Relaxed structures: Cu2OSe

Biaxial strain was applied to Cu2OSe in the (001) plane. Positive strain is tensile. Indices refer to the conventional cell of the ordered crystal (P-4m2). The atoms and the rest of the lattice relaxed, so that the only stress is the imposed one.

Cu2OSe (P-4m2), -1.6% biaxial strain in the (001) plane, relaxed in PBE (VASP):
{"group": "P-4m2", "cell": {"a": 3.2, "c": 5.968}, "sites": [["Cu", "2g", 0, 0.5, 0.6991], ["O", "1c", 0.5, 0.5, 0.5], ["Se", "1b", 0.5, 0.5, 0]]}

Cu2OSe (P-4m2), -0.8% biaxial strain in the (001) plane, relaxed in PBE (VASP):
{"group": "P-4m2", "cell": {"a": 3.226, "c": 5.927}, "sites": [["Cu", "2g", 0, 0.5, 0.6989], ["O", "1c", 0.5, 0.5, 0.5], ["Se", "1b", 0.5, 0.5, 0]]}

Cu2OSe (P-4m2), +0.8% biaxial strain in the (001) plane, relaxed in PBE (VASP):
{"group": "P-4m2", "cell": {"a": 3.278, "c": 5.848}, "sites": [["Cu", "2g", 0, 0.5, 0.6985], ["O", "1c", 0.5, 0.5, 0.5], ["Se", "1b", 0.5, 0.5, 0]]}

Cu2OSe (P-4m2), +1.6% biaxial strain in the (001) plane, relaxed in PBE (VASP):
{"group": "P-4m2", "cell": {"a": 3.304, "c": 5.81}, "sites": [["Cu", "2g", 0, 0.5, 0.6983], ["O", "1c", 0.5, 0.5, 0.5], ["Se", "1b", 0.5, 0.5, 0]]}

Cu2OSe (P-4m2), +1.6% biaxial strain in the (001) plane, other dimensions held, relaxed in PBE (VASP):
{"group": "P-4m2", "cell": {"a": 3.304, "c": 5.887}, "sites": [["Cu", "2g", 0, 0.5, 0.6982], ["O", "1c", 0.5, 0.5, 0.5], ["Se", "1b", 0.5, 0.5, 0]]}
